Relaxed structures: InGaAs2

In InGaAs2, one Ga atom in 8 was replaced by Si, Cd or Pb. All runs used one cell of 32 atoms, in which the atoms and the lattice relaxed.

Si substituting for Ga in InGaAs2 (P-4m2), 1 in 8, relaxed in r2SCAN (VASP):
{"group": "I-42m", "cell": {"a": 11.773, "c": 11.844}, "sites": [["As", "8i", 0.1217, 0.1217, 0.8877], ["As", "8i", 0.126, 0.126, 0.3862], ["As", "16j", 0.1244, 0.3744, 0.6161], ["Ga", "2b", 0, 0, 0.5], ["Ga", "4c", 0, 0.5, 0], ["Ga", "8i", 0.2494, 0.2494, 0.0027], ["In", "16j", 0.0022, 0.2493, 0.2499], ["Si", "2a", 0, 0, 0]]}

Cd substituting for Ga in InGaAs2 (P-4m2), 1 in 8, relaxed in r2SCAN (VASP):
{"group": "I-42m", "cell": {"a": 11.804, "c": 11.863}, "sites": [["As", "8i", 0.1227, 0.1227, 0.3829], ["As", "8i", 0.1324, 0.1324, 0.8802], ["As", "16j", 0.1243, 0.3745, 0.1136], ["Cd", "2a", 0, 0, 0], ["Ga", "2b", 0, 0, 0.5], ["Ga", "4c", 0, 0.5, 0], ["Ga", "8i", 0.2471, 0.2471, 0.4972], ["In", "16j", 0.0018, 0.2517, 0.7496]]}

Cd substituting for Ga in InGaAs2 (P-4m2), 1 in 8, relaxed in PBEsol (GPAW):
{"group": "I-42m", "cell": {"a": 11.788, "c": 11.833}, "sites": [["As", "8i", 0.123, 0.123, 0.3819], ["As", "8i", 0.1308, 0.1308, 0.8803], ["As", "16j", 0.1243, 0.3743, 0.1146], ["Cd", "2a", 0, 0, 0], ["Ga", "2b", 0, 0, 0.5], ["Ga", "4c", 0, 0.5, 0], ["Ga", "8i", 0.2475, 0.2475, 0.4972], ["In", "16j", 0.0019, 0.2515, 0.7496]]}

Pb substituting for Ga in InGaAs2 (P-4m2), 1 in 8, relaxed in r2SCAN (VASP):
{"group": "I-42m", "cell": {"a": 11.88, "c": 11.916}, "sites": [["As", "8i", 0.1224, 0.1224, 0.3837], ["As", "8i", 0.1388, 0.1388, 0.8728], ["As", "16j", 0.1238, 0.3748, 0.1131], ["Ga", "2b", 0, 0, 0.5], ["Ga", "4c", 0, 0.5, 0], ["Ga", "8i", 0.2451, 0.2451, 0.4994], ["In", "16j", 0.0008, 0.2541, 0.253], ["Pb", "2a", 0, 0, 0]]}

Pb substituting for Ga in InGaAs2 (P-4m2), 1 in 8, relaxed in PBEsol (GPAW):
{"group": "I-42m", "cell": {"a": 11.865, "c": 11.885}, "sites": [["As", "8i", 0.1228, 0.1228, 0.3829], ["As", "8i", 0.1375, 0.1375, 0.873], ["As", "16j", 0.1239, 0.3748, 0.1142], ["Ga", "2b", 0, 0, 0.5], ["Ga", "4c", 0, 0.5, 0], ["Ga", "8i", 0.2454, 0.2454, 0.5001], ["In", "16j", 0.001, 0.2539, 0.2528], ["Pb", "2a", 0, 0, 0]]}
